Crystal record: In3Y4BN8 (P3m1)

In3Y4BN8 was derived from Ga3Al4BN8 (P3m1; itself made from GaN by substitution) by replacing Al by Y, then replacing Ga by In.

VASP relaxed the cell in r2SCAN, with PBE PAW potentials (B, N, Y_sv, In_d), a 520 eV cutoff, Gaussian smearing of 0.02 eV. That geometry also served for the hybrid HSE06 (VASP). A copy was also relaxed with PBEsol (VASP).

Computing times, on virtual CPUs of a shared Intel Xeon server
Method | k-points | One run
r2SCAN (VASP) | 8×8×1 | 3.8 min on 2 CPUs
PBEsol (VASP) | 8×8×1 | 3.9 min on 1 CPU
r2SCAN-L (VASP) | 8×8×1 | 37 min on 1 CPU
HSE06 (VASP) | 5×5×1 | 11 min on 16 CPUs
One run is the wall time to compute the 16-atom cell from scratch, at fixed geometry with those k-points, plus any analysis of its bands, orbitals and charges, which differs between methods.

A machine-learned potential finds that this structure, once disturbed, distorts and gains at least 172 meV per atom.

The crystal is trigonal (P3m1). Its primitive cell in extended XYZ format, in Å:
16
Lattice="3.6561 0 0 -1.8281 3.1663 0 0 0 22.0769" pbc="T T T"
B 0 2.111 11.397
N 1.828 1.055 5.176
N 0 2.111 2.14
N 1.828 1.055 10.982
N 0 2.111 7.988
N 1.828 1.055 15.483
N 0 2.111 12.81
N 1.828 1.055 21.209
N 0 2.111 18.269
Y 1.828 1.055 2.894
Y 1.828 1.055 8.691
Y 1.828 1.055 18.935
Y 0 2.111 21.944
In 0 2.111 5.838
In 1.828 1.055 13.303
In 0 2.111 16.112

Band gap (eV): r2SCAN gives 0.38, HSE06 gives 0.95, PBEsol gives 0.20
Formation energy (eV/atom): r2SCAN gives −0.801, PBEsol gives −0.693
Volume per atom (Å³): r2SCAN gives 15.97, PBEsol gives 15.67
Harmonic-mean electron mass (m_e): r2SCAN gives 0.121

In r2SCAN the gap is indirect; the valence edge is mainly N p.

At 0 K, the machine-learned potential PET-OMAD-S finds it unstable, with imaginary vibration at the zone centre (down to 359i cm⁻¹).